Tetragonal Y4AgAuMg2 from first principles

This crystal was modelled from Y2AuZn (Fm-3m) by replacing Zn by Mg, then making a 2 + 2 superlattice of Au and Ag (001) planes.

How was it computed?
The geometry is from r2SCAN (VASP, 450 eV cutoff) under symmetry constraints. Values from PBEsol (VASP) and the machine-learned potential PET-OMat-S follow a separate relaxation.

Computing times, on virtual CPUs of a shared AMD EPYC server
Method | k-points | One run
r2SCAN (VASP) | 6×6×2 | 5.1 min on 8 CPUs
PBEsol (VASP) | 6×6×2 | 2.7 min on 8 CPUs
MS-PBEl (VASP) | 6×6×2 | 8.9 min on 4 CPUs
PET-OMat-S | n/a | under 1 s on 1 CPU
One run is the wall time to compute the 16-atom cell from scratch, at fixed geometry with those k-points, plus any analysis of its bands, orbitals and charges, which differs between methods.

The density of states is a broadened average over interpolated bands, and can be 20% or more from the value at the Fermi level itself.

Where are the atoms?
{"space_group": "P4/nmm (No. 129, origin choice 1)", "abc_angstrom": [5.232, 5.232, 14.694], "angles": [90, 90, 90], "sites": [["Mg", "2c", 0.5, 0, 0.1258], ["Mg", "2c", 0, 0.5, 0.3761], ["Y", "2a", 0, 0, 0], ["Y", "2b", 0, 0, 0.5], ["Y", "4f", 0, 0, 0.2532], ["Ag", "2c", 0, 0.5, 0.1265], ["Au", "2c", 0.5, 0, 0.3776]]}

What does the calculation predict?
Property | r2SCAN | PBEsol | PET-OMat-S
Formation energy (eV/atom) | −0.327 | −0.296 | −0.313
Volume per atom (Å³) | 25.14 | 24.20 | 25.26
Bulk modulus (GPa) | n/a | n/a | 54
Density of states within 0.4 eV of E_F (states/eV per atom) | 0.82 | 1.00 | n/a

It has no band gap in r2SCAN, and the states at the Fermi level are mainly Y d and Y p.

What is known of its stability?
At 0 K, PET-OMat-S finds no imaginary vibration in a supercell of 64 atoms.